Crystal record: Pt3Pd5 (R-3m)

This crystal was derived from Pt3Ag5 (R-3m) by replacing Ag by Pd.

How was it computed?
Our DFT code relaxed the cell in r2SCAN, with our DFT code's soft PAW datasets, plane waves to 500 eV, Gaussian smearing of 0.1 eV. A copy was also relaxed with the hybrid HSE06 (our DFT code).

Computing times, on virtual CPUs of a shared AMD EPYC server
Method | k-points | One run
r2SCAN (our DFT code) | 8×8×8 | 70 s on 1 CPU
LAK (VASP) | 8×8×8 | not given
OFR2 (VASP) | 8×8×8 | not given
HSE06 (our DFT code) | 7×7×7 | 54 s on 8 CPUs
HISS (our DFT code) | 7×7×7 | 56 s on 8 CPUs
One run is the wall time to compute the 8-atom cell from scratch, at fixed geometry with those k-points, plus any analysis of its bands, orbitals and charges, which differs between methods.

The resistivity is only the part that phonons cause in a perfect, ordered crystal, by the Boltzmann equation with harmonic phonons and no thermal expansion. In tests, half of 74 compounds measured 1.1 to 2 times r2SCAN's value, or 1.2 to 2.1 times PBEsol's, in part from their defects. A quarter measured more, carbides often several times as much, and a few about a third less than was computed. Spin-orbit coupling is left out, and can matter with Pt: in tests with Ta, W, Re, Ir and Pt, leaving it out put the resistivity 4 to 36% low. The mean over directions is the inverse of the mean conductivity, and is near a polycrystal's value. HSE06 tends to make a metal's bands too wide and its moments too large, so a GGA is often nearer to measurement.

Where are the atoms?
The crystal is trigonal (R-3m). Its primitive cell in POSCAR format:
Pt3Pd5
1.0
2.7661 1.597 4.5342
-2.7661 1.597 4.5342
0 -3.194 4.5342
Pd Pt
5 3
Direct
0 0 0
0.5 0.5 0.5
0.5 0.5 0
0 0.5 0.5
0.5 0 0.5
0 0 0.5
0.5 0 0
0 0.5 0

What does the calculation predict?
Method | Formation energy (eV/atom) | Volume per atom (Å³) | Resistivity from phonons at 300 K (mean over directions), in μΩ cm
r2SCAN | −0.032 | 15.02 | 11.65
HSE06 | −0.028 | 14.90 | n/a

It has no band gap in r2SCAN, and the states at the Fermi level are mainly Pd d and Pt d. It has none in HSE06 or HISS either. LAK in the program VASP disagrees on the volume per atom, giving 16.14 Å³.

What is known of its stability?
At 0 K, r2SCAN finds no imaginary vibration in a supercell of 64 atoms.